Relaxed structures: Hg2Cd3S4Se

Biaxial strain was applied to Hg2Cd3S4Se in the (0001) plane. Positive strain is tensile. Indices refer to the conventional cell of the ordered crystal (R3m). The atoms and the rest of the lattice relaxed, so that the only stress is the imposed one.

Hg2Cd3S4Se (R3m), relaxed in vdW-DF2 (VASP):
{"group": "R3m", "cell": {"a": 4.364, "c": 53.678}, "sites": [["Cd", "3a", 0, 0, 0.0034], ["Cd", "3a", 0, 0, 0.1326], ["Cd", "3a", 0, 0, 0.7346], ["Hg", "3a", 0, 0, 0.2646], ["Hg", "3a", 0, 0, 0.5312], ["S", "3a", 0, 0, 0.0834], ["S", "3a", 0, 0, 0.215], ["S", "3a", 0, 0, 0.4811], ["S", "3a", 0, 0, 0.6854], ["Se", "3a", 0, 0, 0.952]]}

Hg2Cd3S4Se (R3m), relaxed in HSE06 (our DFT code):
{"group": "R3m", "cell": {"a": 4.211, "c": 51.494}, "sites": [["Cd", "3a", 0, 0, 0.2655], ["Cd", "3a", 0, 0, 0.8668], ["Cd", "3a", 0, 0, 0.9973], ["Hg", "3a", 0, 0, 0.468], ["Hg", "3a", 0, 0, 0.7355], ["S", "3a", 0, 0, 0.3151], ["S", "3a", 0, 0, 0.5179], ["S", "3a", 0, 0, 0.7851], ["S", "3a", 0, 0, 0.9164], ["Se", "3a", 0, 0, 0.0491]]}

Hg2Cd3S4Se (R3m), relaxed in HISS (our DFT code):
{"group": "R3m", "cell": {"a": 4.184, "c": 51.174}, "sites": [["Cd", "3a", 0, 0, 0.0026], ["Cd", "3a", 0, 0, 0.1333], ["Cd", "3a", 0, 0, 0.7345], ["Hg", "3a", 0, 0, 0.2645], ["Hg", "3a", 0, 0, 0.5321], ["S", "3a", 0, 0, 0.0836], ["S", "3a", 0, 0, 0.2149], ["S", "3a", 0, 0, 0.4822], ["S", "3a", 0, 0, 0.6849], ["Se", "3a", 0, 0, 0.9508]]}

Hg2Cd3S4Se (R3m), +1% biaxial strain in the (0001) plane, relaxed in r2SCAN (our DFT code):
{"group": "R3m", "cell": {"a": 4.251, "c": 50.988}, "sites": [["Cd", "3a", 0, 0, 0.2652], ["Cd", "3a", 0, 0, 0.8666], ["Cd", "3a", 0, 0, 0.9968], ["Hg", "3a", 0, 0, 0.4678], ["Hg", "3a", 0, 0, 0.7351], ["S", "3a", 0, 0, 0.3153], ["S", "3a", 0, 0, 0.5185], ["S", "3a", 0, 0, 0.7854], ["S", "3a", 0, 0, 0.9168], ["Se", "3a", 0, 0, 0.0491]]}

Hg2Cd3S4Se (R3m), +1% biaxial strain in the (0001) plane, relaxed in PBEsol (our DFT code):
{"group": "R3m", "cell": {"a": 4.212, "c": 50.573}, "sites": [["Cd", "3a", 0, 0, 0.2652], ["Cd", "3a", 0, 0, 0.8666], ["Cd", "3a", 0, 0, 0.9968], ["Hg", "3a", 0, 0, 0.4678], ["Hg", "3a", 0, 0, 0.7352], ["S", "3a", 0, 0, 0.3153], ["S", "3a", 0, 0, 0.5184], ["S", "3a", 0, 0, 0.7854], ["S", "3a", 0, 0, 0.9168], ["Se", "3a", 0, 0, 0.0491]]}

Hg2Cd3S4Se (R3m), +1% biaxial strain in the (0001) plane, relaxed in HSE06 (our DFT code):
{"group": "R3m", "cell": {"a": 4.253, "c": 51.046}, "sites": [["Cd", "3a", 0, 0, 0.2653], ["Cd", "3a", 0, 0, 0.8665], ["Cd", "3a", 0, 0, 0.997], ["Hg", "3a", 0, 0, 0.4677], ["Hg", "3a", 0, 0, 0.7351], ["S", "3a", 0, 0, 0.3154], ["S", "3a", 0, 0, 0.5182], ["S", "3a", 0, 0, 0.7853], ["S", "3a", 0, 0, 0.9167], ["Se", "3a", 0, 0, 0.0494]]}

Hg2Cd3S4Se (R3m), +1% biaxial strain in the (0001) plane, relaxed in HISS (our DFT code):
{"group": "R3m", "cell": {"a": 4.226, "c": 50.719}, "sites": [["Cd", "3a", 0, 0, 0.0029], ["Cd", "3a", 0, 0, 0.1336], ["Cd", "3a", 0, 0, 0.7347], ["Hg", "3a", 0, 0, 0.2649], ["Hg", "3a", 0, 0, 0.5324], ["S", "3a", 0, 0, 0.0833], ["S", "3a", 0, 0, 0.2146], ["S", "3a", 0, 0, 0.4819], ["S", "3a", 0, 0, 0.6846], ["Se", "3a", 0, 0, 0.9505]]}

Hg2Cd3S4Se (R3m), +1% biaxial strain in the (0001) plane, relaxed in LDA (CP2K):
{"group": "R3m", "cell": {"a": 4.188, "c": 50.316}, "sites": [["Cd", "3a", 0, 0, 0.0028], ["Cd", "3a", 0, 0, 0.1335], ["Cd", "3a", 0, 0, 0.7347], ["Hg", "3a", 0, 0, 0.2648], ["Hg", "3a", 0, 0, 0.5324], ["S", "3a", 0, 0, 0.0833], ["S", "3a", 0, 0, 0.2147], ["S", "3a", 0, 0, 0.4819], ["S", "3a", 0, 0, 0.6845], ["Se", "3a", 0, 0, 0.9507]]}

Hg2Cd3S4Se (R3m), +2% biaxial strain in the (0001) plane, relaxed in r2SCAN (our DFT code):
{"group": "R3m", "cell": {"a": 4.293, "c": 50.502}, "sites": [["Cd", "3a", 0, 0, 0.265], ["Cd", "3a", 0, 0, 0.8663], ["Cd", "3a", 0, 0, 0.9965], ["Hg", "3a", 0, 0, 0.4675], ["Hg", "3a", 0, 0, 0.7347], ["S", "3a", 0, 0, 0.3156], ["S", "3a", 0, 0, 0.5188], ["S", "3a", 0, 0, 0.7857], ["S", "3a", 0, 0, 0.9171], ["Se", "3a", 0, 0, 0.0494]]}

Hg2Cd3S4Se (R3m), +2% biaxial strain in the (0001) plane, relaxed in PBEsol (our DFT code):
{"group": "R3m", "cell": {"a": 4.254, "c": 50.099}, "sites": [["Cd", "3a", 0, 0, 0.0035], ["Cd", "3a", 0, 0, 0.1336], ["Cd", "3a", 0, 0, 0.735], ["Hg", "3a", 0, 0, 0.2652], ["Hg", "3a", 0, 0, 0.5325], ["S", "3a", 0, 0, 0.0829], ["S", "3a", 0, 0, 0.2144], ["S", "3a", 0, 0, 0.4812], ["S", "3a", 0, 0, 0.6844], ["Se", "3a", 0, 0, 0.9506]]}

Hg2Cd3S4Se (R3m), +2% biaxial strain in the (0001) plane, relaxed in HSE06 (our DFT code):
{"group": "R3m", "cell": {"a": 4.295, "c": 50.605}, "sites": [["Cd", "3a", 0, 0, 0.0032], ["Cd", "3a", 0, 0, 0.1337], ["Cd", "3a", 0, 0, 0.7349], ["Hg", "3a", 0, 0, 0.2653], ["Hg", "3a", 0, 0, 0.5326], ["S", "3a", 0, 0, 0.083], ["S", "3a", 0, 0, 0.2144], ["S", "3a", 0, 0, 0.4815], ["S", "3a", 0, 0, 0.6843], ["Se", "3a", 0, 0, 0.9503]]}

Hg2Cd3S4Se (R3m), +2% biaxial strain in the (0001) plane, relaxed in HISS (our DFT code):
{"group": "R3m", "cell": {"a": 4.268, "c": 50.273}, "sites": [["Cd", "3a", 0, 0, 0.0032], ["Cd", "3a", 0, 0, 0.1338], ["Cd", "3a", 0, 0, 0.735], ["Hg", "3a", 0, 0, 0.2652], ["Hg", "3a", 0, 0, 0.5326], ["S", "3a", 0, 0, 0.083], ["S", "3a", 0, 0, 0.2144], ["S", "3a", 0, 0, 0.4816], ["S", "3a", 0, 0, 0.6843], ["Se", "3a", 0, 0, 0.9502]]}

Hg2Cd3S4Se (R3m), +2% biaxial strain in the (0001) plane, relaxed in LDA (CP2K):
{"group": "R3m", "cell": {"a": 4.229, "c": 49.836}, "sites": [["Cd", "3a", 0, 0, 0.265], ["Cd", "3a", 0, 0, 0.8663], ["Cd", "3a", 0, 0, 0.9969], ["Hg", "3a", 0, 0, 0.4673], ["Hg", "3a", 0, 0, 0.7348], ["S", "3a", 0, 0, 0.3158], ["S", "3a", 0, 0, 0.5184], ["S", "3a", 0, 0, 0.7856], ["S", "3a", 0, 0, 0.917], ["Se", "3a", 0, 0, 0.0496]]}

Hg2Cd3S4Se (R3m), +3% biaxial strain in the (0001) plane, relaxed in r2SCAN (our DFT code):
{"group": "R3m", "cell": {"a": 4.335, "c": 50.02}, "sites": [["Cd", "3a", 0, 0, 0.0038], ["Cd", "3a", 0, 0, 0.134], ["Cd", "3a", 0, 0, 0.7353], ["Hg", "3a", 0, 0, 0.2657], ["Hg", "3a", 0, 0, 0.5328], ["S", "3a", 0, 0, 0.0826], ["S", "3a", 0, 0, 0.214], ["S", "3a", 0, 0, 0.4809], ["S", "3a", 0, 0, 0.6841], ["Se", "3a", 0, 0, 0.9503]]}

Hg2Cd3S4Se (R3m), +3% biaxial strain in the (0001) plane, relaxed in PBEsol (our DFT code):
{"group": "R3m", "cell": {"a": 4.295, "c": 49.631}, "sites": [["Cd", "3a", 0, 0, 0.0038], ["Cd", "3a", 0, 0, 0.1339], ["Cd", "3a", 0, 0, 0.7352], ["Hg", "3a", 0, 0, 0.2656], ["Hg", "3a", 0, 0, 0.5328], ["S", "3a", 0, 0, 0.0826], ["S", "3a", 0, 0, 0.2141], ["S", "3a", 0, 0, 0.4809], ["S", "3a", 0, 0, 0.6841], ["Se", "3a", 0, 0, 0.9503]]}

Hg2Cd3S4Se (R3m), +3% biaxial strain in the (0001) plane, relaxed in vdW-DF2 (VASP):
{"group": "R3m", "cell": {"a": 4.496, "c": 52.309}, "sites": [["Cd", "3a", 0, 0, 0.0041], ["Cd", "3a", 0, 0, 0.1333], ["Cd", "3a", 0, 0, 0.7352], ["Hg", "3a", 0, 0, 0.2656], ["Hg", "3a", 0, 0, 0.5321], ["S", "3a", 0, 0, 0.0826], ["S", "3a", 0, 0, 0.2143], ["S", "3a", 0, 0, 0.4804], ["S", "3a", 0, 0, 0.6846], ["Se", "3a", 0, 0, 0.9512]]}

Hg2Cd3S4Se (R3m), +3% biaxial strain in the (0001) plane, relaxed in HSE06 (our DFT code):
{"group": "R3m", "cell": {"a": 4.338, "c": 50.173}, "sites": [["Cd", "3a", 0, 0, 0.2649], ["Cd", "3a", 0, 0, 0.866], ["Cd", "3a", 0, 0, 0.9965], ["Hg", "3a", 0, 0, 0.4672], ["Hg", "3a", 0, 0, 0.7344], ["S", "3a", 0, 0, 0.3159], ["S", "3a", 0, 0, 0.5188], ["S", "3a", 0, 0, 0.7858], ["S", "3a", 0, 0, 0.9172], ["Se", "3a", 0, 0, 0.0499]]}

Hg2Cd3S4Se (R3m), +3% biaxial strain in the (0001) plane, relaxed in HISS (our DFT code):
{"group": "R3m", "cell": {"a": 4.31, "c": 49.834}, "sites": [["Cd", "3a", 0, 0, 0.0035], ["Cd", "3a", 0, 0, 0.1341], ["Cd", "3a", 0, 0, 0.7352], ["Hg", "3a", 0, 0, 0.2656], ["Hg", "3a", 0, 0, 0.5329], ["S", "3a", 0, 0, 0.0828], ["S", "3a", 0, 0, 0.2141], ["S", "3a", 0, 0, 0.4813], ["S", "3a", 0, 0, 0.684], ["Se", "3a", 0, 0, 0.95]]}

Hg2Cd3S4Se (R3m), +3% biaxial strain in the (0001) plane, relaxed in LDA (CP2K):
{"group": "R3m", "cell": {"a": 4.27, "c": 49.361}, "sites": [["Cd", "3a", 0, 0, 0.2648], ["Cd", "3a", 0, 0, 0.866], ["Cd", "3a", 0, 0, 0.9966], ["Hg", "3a", 0, 0, 0.467], ["Hg", "3a", 0, 0, 0.7344], ["S", "3a", 0, 0, 0.3161], ["S", "3a", 0, 0, 0.5187], ["S", "3a", 0, 0, 0.7858], ["S", "3a", 0, 0, 0.9173], ["Se", "3a", 0, 0, 0.0499]]}

Hg2Cd3S4Se (R3m), +3% biaxial strain in the (0001) plane, other dimensions held, relaxed in r2SCAN (our DFT code):
{"group": "R3m", "cell": {"a": 4.335, "c": 51.484}, "sites": [["Cd", "3a", 0, 0, 0.0032], ["Cd", "3a", 0, 0, 0.1335], ["Cd", "3a", 0, 0, 0.7348], ["Hg", "3a", 0, 0, 0.2652], ["Hg", "3a", 0, 0, 0.5323], ["S", "3a", 0, 0, 0.0831], ["S", "3a", 0, 0, 0.2146], ["S", "3a", 0, 0, 0.4814], ["S", "3a", 0, 0, 0.6846], ["Se", "3a", 0, 0, 0.9506]]}

Hg2Cd3S4Se (R3m), +3% biaxial strain in the (0001) plane, other dimensions held, relaxed in PBEsol (our DFT code):
{"group": "R3m", "cell": {"a": 4.295, "c": 51.055}, "sites": [["Cd", "3a", 0, 0, 0.0032], ["Cd", "3a", 0, 0, 0.1334], ["Cd", "3a", 0, 0, 0.7348], ["Hg", "3a", 0, 0, 0.2651], ["Hg", "3a", 0, 0, 0.5323], ["S", "3a", 0, 0, 0.0831], ["S", "3a", 0, 0, 0.2146], ["S", "3a", 0, 0, 0.4815], ["S", "3a", 0, 0, 0.6846], ["Se", "3a", 0, 0, 0.9506]]}

Hg2Cd3S4Se (R3m), +3% biaxial strain in the (0001) plane, other dimensions held, relaxed in HSE06 (our DFT code):
{"group": "R3m", "cell": {"a": 4.338, "c": 51.493}, "sites": [["Cd", "3a", 0, 0, 0.2653], ["Cd", "3a", 0, 0, 0.8664], ["Cd", "3a", 0, 0, 0.997], ["Hg", "3a", 0, 0, 0.4676], ["Hg", "3a", 0, 0, 0.7348], ["S", "3a", 0, 0, 0.3155], ["S", "3a", 0, 0, 0.5183], ["S", "3a", 0, 0, 0.7854], ["S", "3a", 0, 0, 0.9168], ["Se", "3a", 0, 0, 0.0496]]}

Hg2Cd3S4Se (R3m), +3% biaxial strain in the (0001) plane, other dimensions held, relaxed in HISS (our DFT code):
{"group": "R3m", "cell": {"a": 4.31, "c": 51.174}, "sites": [["Cd", "3a", 0, 0, 0.0029], ["Cd", "3a", 0, 0, 0.1337], ["Cd", "3a", 0, 0, 0.7348], ["Hg", "3a", 0, 0, 0.2651], ["Hg", "3a", 0, 0, 0.5325], ["S", "3a", 0, 0, 0.0832], ["S", "3a", 0, 0, 0.2146], ["S", "3a", 0, 0, 0.4818], ["S", "3a", 0, 0, 0.6844], ["Se", "3a", 0, 0, 0.9502]]}

Hg2Cd3S4Se (R3m), +3% biaxial strain in the (0001) plane, other dimensions held, relaxed in LDA (CP2K):
{"group": "R3m", "cell": {"a": 4.27, "c": 50.799}, "sites": [["Cd", "3a", 0, 0, 0.2653], ["Cd", "3a", 0, 0, 0.8664], ["Cd", "3a", 0, 0, 0.9972], ["Hg", "3a", 0, 0, 0.4674], ["Hg", "3a", 0, 0, 0.735], ["S", "3a", 0, 0, 0.3156], ["S", "3a", 0, 0, 0.5181], ["S", "3a", 0, 0, 0.7853], ["S", "3a", 0, 0, 0.9168], ["Se", "3a", 0, 0, 0.0496]]}
